FeCoNi2 (P-3m1)

The starting structure is that of Co (P6_3/mmc), with 1/2 of the Co replaced by Ni and 1/4 of the Co replaced by Fe in one ordered arrangement.

How was it computed?
Structure relaxed by PBE in the program VASP. Relaxed separately: the machine-learned potential PET-OMat-S.

Computing times, on virtual CPUs of a shared server
Method | k-points | One run
PBE (VASP) | 16×16×4 | 2 min on 1 CPU
r2SCAN (VASP) | 16×16×4 | 2.2 min on 4 CPUs
PET-OMat-S | n/a | under 1 s on 1 CPU
One run is the wall time to compute the 4-atom cell from scratch, at fixed geometry with those k-points, plus any analysis of its bands, orbitals and charges, which differs between methods.

The plasma energy is the unscreened one, from the bands' slopes on the Fermi surface, which was sampled on a fine grid of its own, and not on the k-mesh. It is not the plasmon's energy, which is shifted by transitions between bands. Among metals that have been measured, Drude fits to optical data mostly come within 10% of such values for simple and noble metals. They are up to about 40% lower for transition metals and their compounds, and lower still for strongly correlated ones. The mean over directions is a root mean square. Bulk FeCoNi2 was computed with parallel spins. At its relaxed geometry under PBE, the lower of two antiparallel starts ends about 30 meV per magnetic atom higher, and no other order was tried.

Where are the atoms?
The crystal is trigonal (P-3m1). Its primitive cell in extended XYZ format, in Å:
4
Lattice="2.4976 0 0 -1.2488 2.1629 0 0 0 8.1956" pbc="T T T"
Fe 0 0 0
Co 0 0 4.098
Ni 0 1.442 2.063
Ni 1.249 0.721 6.132

What does the calculation predict?
Property | Method and value
Formation energy (eV/atom) | PBE gives 0.007, PET-OMat-S gives −0.003
Spin moment per atom (μB) | PBE gives 1.37
Volume per atom (Å³) | PBE gives 11.07, PET-OMat-S gives 10.99
Drude plasma energy (mean over directions), in eV | PBE gives 5.85

It has no band gap in PBE, and the states at the Fermi level are mainly Ni d, Co d and Fe d. PBE in the program GPAW has no result, as it didn't converge within the allowed steps.

What is known of its stability?
At 0 K, PET-OMat-S finds no imaginary vibration in a supercell of 64 atoms.